Relaxed structures: LiLa2O3H

Shear strain was applied to LiLa2O3H between [100] and [010]. The strain is the decrease of the right angle between them, in hundredths of a radian. Only the atoms relaxed in the strained cells.

LiLa2O3H (Immm), relaxed in HSE06 (VASP):
{"group": "Immm", "cell": {"a": 3.555, "b": 3.758, "c": 12.853}, "sites": [["H", "2b", 0, 0.5, 0.5], ["La", "4i", 0, 0, 0.3637], ["Li", "2a", 0, 0, 0], ["O", "2d", 0, 0.5, 0], ["O", "4i", 0, 0, 0.1769]]}

LiLa2O3H (Immm), +1.5% shear strain between [100] and [010], relaxed in HSE06 (VASP):
{"group": "C2/m", "cell": {"a": 5.135, "b": 12.853, "c": 3.555, "beta": 132.96}, "sites": [["H", "2c", 0, 0, 0.5], ["La", "4g", 0, 0.3637, 0], ["Li", "2a", 0, 0, 0], ["O", "2d", 0, 0.5, 0.5], ["O", "4g", 0, 0.177, 0]]}

LiLa2O3H (Immm), +1.5% shear strain between [100] and [010], relaxed in PBEsol (VASP):
{"group": "C2/m", "cell": {"a": 5.107, "b": 12.772, "c": 3.534, "beta": 132.92}, "sites": [["H", "2c", 0, 0, 0.5], ["La", "4g", 0, 0.3636, 0], ["Li", "2a", 0, 0, 0], ["O", "2d", 0, 0.5, 0.5], ["O", "4g", 0, 0.1761, 0]]}

LiLa2O3H (Immm), +1.5% shear strain between [100] and [010], relaxed in r2SCAN (VASP):
{"group": "C2/m", "cell": {"a": 5.15, "b": 12.883, "c": 3.566, "beta": 132.95}, "sites": [["H", "2c", 0, 0, 0.5], ["La", "4g", 0, 0.3636, 0], ["Li", "2a", 0, 0, 0], ["O", "2d", 0, 0.5, 0.5], ["O", "4g", 0, 0.1766, 0]]}

LiLa2O3H (Immm), +3% shear strain between [100] and [010], relaxed in HSE06 (VASP):
{"group": "C2/m", "cell": {"a": 5.096, "b": 12.853, "c": 3.556, "beta": 132.5}, "sites": [["H", "2c", 0, 0, 0.5], ["La", "4g", 0, 0.3637, 0], ["Li", "2a", 0, 0, 0], ["O", "2d", 0, 0.5, 0.5], ["O", "4g", 0, 0.177, 0]]}

LiLa2O3H (Immm), +3% shear strain between [100] and [010], relaxed in PBEsol (VASP):
{"group": "C2/m", "cell": {"a": 5.069, "b": 12.772, "c": 3.534, "beta": 132.46}, "sites": [["H", "2c", 0, 0, 0.5], ["La", "4g", 0, 0.3636, 0], ["Li", "2a", 0, 0, 0], ["O", "2d", 0, 0.5, 0.5], ["O", "4g", 0, 0.1761, 0]]}

LiLa2O3H (Immm), +3% shear strain between [100] and [010], relaxed in r2SCAN (VASP):
{"group": "C2/m", "cell": {"a": 5.111, "b": 12.883, "c": 3.566, "beta": 132.5}, "sites": [["H", "2c", 0, 0, 0.5], ["La", "4g", 0, 0.3636, 0], ["Li", "2a", 0, 0, 0], ["O", "2d", 0, 0.5, 0.5], ["O", "4g", 0, 0.1766, 0]]}

LiLa2O3H (Immm), +4.5% shear strain between [100] and [010], relaxed in HSE06 (VASP):
{"group": "C2/m", "cell": {"a": 5.057, "b": 12.853, "c": 3.556, "beta": 132.05}, "sites": [["H", "2c", 0, 0, 0.5], ["La", "4g", 0, 0.3638, 0], ["Li", "2a", 0, 0, 0], ["O", "2d", 0, 0.5, 0.5], ["O", "4g", 0, 0.177, 0]]}

LiLa2O3H (Immm), +4.5% shear strain between [100] and [010], relaxed in PBEsol (VASP):
{"group": "C2/m", "cell": {"a": 5.03, "b": 12.772, "c": 3.535, "beta": 132.01}, "sites": [["H", "2c", 0, 0, 0.5], ["La", "4g", 0, 0.3637, 0], ["Li", "2a", 0, 0, 0], ["O", "2d", 0, 0.5, 0.5], ["O", "4g", 0, 0.1762, 0]]}

LiLa2O3H (Immm), +4.5% shear strain between [100] and [010], relaxed in r2SCAN (VASP):
{"group": "C2/m", "cell": {"a": 5.072, "b": 12.883, "c": 3.566, "beta": 132.05}, "sites": [["H", "2c", 0, 0, 0.5], ["La", "4g", 0, 0.3637, 0], ["Li", "2a", 0, 0, 0], ["O", "2d", 0, 0.5, 0.5], ["O", "4g", 0, 0.1767, 0]]}
